Relaxed structures: Mg4RhNi

One point defect at a time was put into Mg4RhNi: Ni vacancy; Rh vacancy; Mg-on-Rh antisite. The perfect cell has 24 atoms. Its lattice was held, and the atoms relaxed.

A neutral Ni vacancy in Mg4RhNi (P4/mmm), 24-atom cell, relaxed in r2SCAN:
{"group": "I4/mmm", "cell": {"a": 6.271, "c": 20.394}, "sites": [["Mg", "4e", 0, 0, 0.18], ["Mg", "4e", 0, 0, 0.3214], ["Mg", "8g", 0, 0.5, 0.178], ["Mg", "16m", 0.2497, 0.2497, 0.4294], ["Ni", "2b", 0, 0, 0.5], ["Ni", "4c", 0, 0.5, 0], ["Rh", "8f", 0.25, 0.25, 0.25]]}

A neutral Ni vacancy in Mg4RhNi (P4/mmm), 24-atom cell, relaxed in PBEsol:
{"group": "I4/mmm", "cell": {"a": 6.248, "c": 20.425}, "sites": [["Mg", "4e", 0, 0, 0.1797], ["Mg", "4e", 0, 0, 0.3214], ["Mg", "8g", 0, 0.5, 0.178], ["Mg", "16m", 0.2496, 0.2496, 0.0702], ["Ni", "2b", 0, 0, 0.5], ["Ni", "4c", 0, 0.5, 0], ["Rh", "8f", 0.25, 0.25, 0.25]]}

A neutral Rh vacancy in Mg4RhNi (P4/mmm), 24-atom cell, relaxed in r2SCAN:
{"group": "I4/mmm", "cell": {"a": 6.271, "c": 20.394}, "sites": [["Mg", "4e", 0, 0, 0.1789], ["Mg", "4e", 0, 0, 0.3187], ["Mg", "8g", 0, 0.5, 0.1786], ["Mg", "16m", 0.2491, 0.2491, 0.4285], ["Ni", "8f", 0.25, 0.25, 0.25], ["Rh", "2a", 0, 0, 0], ["Rh", "4c", 0, 0.5, 0]]}

A neutral Rh vacancy in Mg4RhNi (P4/mmm), 24-atom cell, relaxed in PBEsol:
{"group": "I4/mmm", "cell": {"a": 6.248, "c": 20.425}, "sites": [["Mg", "4e", 0, 0, 0.1792], ["Mg", "4e", 0, 0, 0.3185], ["Mg", "8g", 0, 0.5, 0.1789], ["Mg", "16m", 0.2482, 0.2482, 0.4287], ["Ni", "8f", 0.25, 0.25, 0.25], ["Rh", "2a", 0, 0, 0], ["Rh", "4c", 0, 0.5, 0]]}

A neutral Mg-on-Rh antisite in Mg4RhNi (P4/mmm), 24-atom cell, relaxed in r2SCAN:
{"group": "I4/mmm", "cell": {"a": 6.271, "c": 20.394}, "sites": [["Mg", "2b", 0, 0, 0.5], ["Mg", "4e", 0, 0, 0.1837], ["Mg", "4e", 0, 0, 0.3215], ["Mg", "8g", 0, 0.5, 0.1803], ["Mg", "16m", 0.2377, 0.2377, 0.0766], ["Ni", "8f", 0.25, 0.25, 0.25], ["Rh", "2a", 0, 0, 0], ["Rh", "4c", 0, 0.5, 0]]}

A neutral Mg-on-Rh antisite in Mg4RhNi (P4/mmm), 24-atom cell, relaxed in PBEsol:
{"group": "I4/mmm", "cell": {"a": 6.248, "c": 20.425}, "sites": [["Mg", "2b", 0, 0, 0.5], ["Mg", "4e", 0, 0, 0.1839], ["Mg", "4e", 0, 0, 0.3212], ["Mg", "8g", 0, 0.5, 0.1806], ["Mg", "16m", 0.2378, 0.2378, 0.0767], ["Ni", "8f", 0.25, 0.25, 0.25], ["Rh", "2a", 0, 0, 0], ["Rh", "4c", 0, 0.5, 0]]}
